Relaxed structures: Sr2HfTiO6

In Sr2HfTiO6, every Ti atom was replaced by Zr or Pb. Each began in the structure of Sr2HfTiO6, and the atoms and the lattice relaxed within its symmetry.

Sr2HfTiO6 (P4/mmm), unstable to distortion according to a learned potential, relaxed in r2SCAN (our DFT code):
{"group": "P4/mmm", "cell": {"a": 4.032, "c": 7.994}, "sites": [["Hf", "1b", 0, 0, 0.5], ["O", "2e", 0, 0.5, 0.5], ["O", "2f", 0, 0.5, 0], ["O", "2g", 0, 0, 0.2395], ["Sr", "2h", 0.5, 0.5, 0.2376], ["Ti", "1a", 0, 0, 0]]}

Sr2HfPbO6 (P4/mmm), unstable to distortion according to a learned potential, relaxed in r2SCAN (our DFT code):
{"group": "P4/mmm", "cell": {"a": 4.174, "c": 8.322}, "sites": [["Hf", "1b", 0, 0, 0.5], ["O", "2e", 0, 0.5, 0.5], ["O", "2f", 0, 0.5, 0], ["O", "2g", 0, 0, 0.2555], ["Pb", "1a", 0, 0, 0], ["Sr", "2h", 0.5, 0.5, 0.2526]]}

Sr2HfPbO6 (P4/mmm), held on the lattice of Sr2HfTiO6, relaxed in r2SCAN (our DFT code):
{"group": "P4/mmm", "cell": {"a": 4.032, "c": 7.994}, "sites": [["Hf", "1b", 0, 0, 0.5], ["O", "2e", 0, 0.5, 0.5], ["O", "2f", 0, 0.5, 0], ["O", "2g", 0, 0, 0.2542], ["Pb", "1a", 0, 0, 0], ["Sr", "2h", 0.5, 0.5, 0.2518]]}

Sr2HfPbO6 (P4/mmm), held on the lattice of Sr2HfTiO6, relaxed in PBEsol (VASP):
{"group": "P4/mmm", "cell": {"a": 4.015, "c": 7.962}, "sites": [["Hf", "1b", 0, 0, 0.5], ["O", "2e", 0, 0.5, 0.5], ["O", "2f", 0, 0.5, 0], ["O", "2g", 0, 0, 0.2549], ["Pb", "1a", 0, 0, 0], ["Sr", "2h", 0.5, 0.5, 0.2527]]}
